Relaxed structures: Hg2Zn2SeSTe2

In Hg2Zn2SeSTe2, every Zn atom was replaced by Mg or Cd. Each began in the structure of Hg2Zn2SeSTe2, and the atoms and the lattice relaxed within its symmetry.

Hg2Zn2SeSTe2 (Pmm2), relaxed in LDA (VASP):
{"group": "Pmm2", "cell": {"a": 4.25, "b": 16.691, "c": 5.984}, "sites": [["Hg", "2g", 0, 0.1235, 0.0329], ["Hg", "2g", 0, 0.3736, 0.0166], ["S", "2h", 0.5, 0.1209, 0.2723], ["Se", "2h", 0.5, 0.3708, 0.2762], ["Te", "1a", 0, 0, 0.7235], ["Te", "1b", 0, 0.5, 0.7229], ["Te", "2g", 0, 0.2459, 0.7236], ["Zn", "1c", 0.5, 0, 0.4754], ["Zn", "1d", 0.5, 0.5, 0.479], ["Zn", "2h", 0.5, 0.2401, 0.478]]}

Hg2Zn2SeSTe2 (Pmm2), relaxed in PW91 (SIESTA):
{"group": "Pmm2", "cell": {"a": 4.406, "b": 17.299, "c": 6.225}, "sites": [["Hg", "2g", 0, 0.1233, 0.0319], ["Hg", "2g", 0, 0.3737, 0.0188], ["S", "2h", 0.5, 0.1204, 0.2685], ["Se", "2h", 0.5, 0.3703, 0.2754], ["Te", "1a", 0, 0, 0.7244], ["Te", "1b", 0, 0.5, 0.7259], ["Te", "2g", 0, 0.2461, 0.7258], ["Zn", "1c", 0.5, 0, 0.4734], ["Zn", "1d", 0.5, 0.5, 0.4794], ["Zn", "2h", 0.5, 0.2382, 0.4781]]}

Hg2Mg2SeSTe2 (Pmm2), relaxed in PW91 (SIESTA):
{"group": "Pmm2", "cell": {"a": 4.506, "b": 18.038, "c": 6.199}, "sites": [["Hg", "2g", 0, 0.1236, 0.0291], ["Hg", "2g", 0, 0.3739, 0.0163], ["Mg", "1c", 0.5, 0, 0.4668], ["Mg", "1d", 0.5, 0.5, 0.4707], ["Mg", "2h", 0.5, 0.2399, 0.4703], ["S", "2h", 0.5, 0.1208, 0.2633], ["Se", "2h", 0.5, 0.3707, 0.2698], ["Te", "1a", 0, 0, 0.7411], ["Te", "1b", 0, 0.5, 0.7404], ["Te", "2g", 0, 0.2466, 0.7416]]}

Hg2Cd2SeSTe2 (Pmm2), relaxed in LDA (VASP):
{"group": "Pmm2", "cell": {"a": 4.381, "b": 17.556, "c": 6.154}, "sites": [["Cd", "1c", 0.5, 0, 0.4744], ["Cd", "1d", 0.5, 0.5, 0.4768], ["Cd", "2h", 0.5, 0.2417, 0.4762], ["Hg", "2g", 0, 0.1234, 0.0296], ["Hg", "2g", 0, 0.3735, 0.0132], ["S", "2h", 0.5, 0.1215, 0.2518], ["Se", "2h", 0.5, 0.3714, 0.2565], ["Te", "1a", 0, 0, 0.7486], ["Te", "1b", 0, 0.5, 0.7482], ["Te", "2g", 0, 0.2463, 0.7487]]}

Hg2Cd2SeSTe2 (Pmm2), relaxed in PW91 (SIESTA):
{"group": "Pmm2", "cell": {"a": 4.534, "b": 18.144, "c": 6.375}, "sites": [["Cd", "1c", 0.5, 0, 0.4726], ["Cd", "1d", 0.5, 0.5, 0.4784], ["Cd", "2h", 0.5, 0.2402, 0.4762], ["Hg", "2g", 0, 0.1234, 0.0282], ["Hg", "2g", 0, 0.3735, 0.0157], ["S", "2h", 0.5, 0.1211, 0.2503], ["Se", "2h", 0.5, 0.371, 0.2578], ["Te", "1a", 0, 0, 0.7469], ["Te", "1b", 0, 0.5, 0.7491], ["Te", "2g", 0, 0.2465, 0.7482]]}

Hg2Cd2SeSTe2 (Pmm2), held on the lattice of Hg2Zn2SeSTe2, relaxed in LDA (VASP):
{"group": "Pmm2", "cell": {"a": 4.25, "b": 16.691, "c": 5.984}, "sites": [["Cd", "1c", 0.5, 0, 0.4773], ["Cd", "1d", 0.5, 0.5, 0.4764], ["Cd", "2h", 0.5, 0.239, 0.4778], ["Hg", "2g", 0, 0.1245, 0.0328], ["Hg", "2g", 0, 0.3745, 0.0202], ["S", "2h", 0.5, 0.1201, 0.2446], ["Se", "2h", 0.5, 0.3699, 0.258], ["Te", "1a", 0, 0, 0.7452], ["Te", "1b", 0, 0.5, 0.7445], ["Te", "2g", 0, 0.2474, 0.7449]]}

Hg2Cd2SeSTe2 (Pmm2), held on the lattice of Hg2Zn2SeSTe2, relaxed in PW91 (SIESTA):
{"group": "Pmm2", "cell": {"a": 4.406, "b": 17.3, "c": 6.224}, "sites": [["Cd", "1c", 0.5, 0, 0.4748], ["Cd", "1d", 0.5, 0.5, 0.478], ["Cd", "2h", 0.5, 0.2385, 0.4784], ["Hg", "2g", 0, 0.124, 0.0319], ["Hg", "2g", 0, 0.3744, 0.0204], ["S", "2h", 0.5, 0.1203, 0.245], ["Se", "2h", 0.5, 0.37, 0.2586], ["Te", "1a", 0, 0, 0.7433], ["Te", "1b", 0, 0.5, 0.7451], ["Te", "2g", 0, 0.2472, 0.745]]}
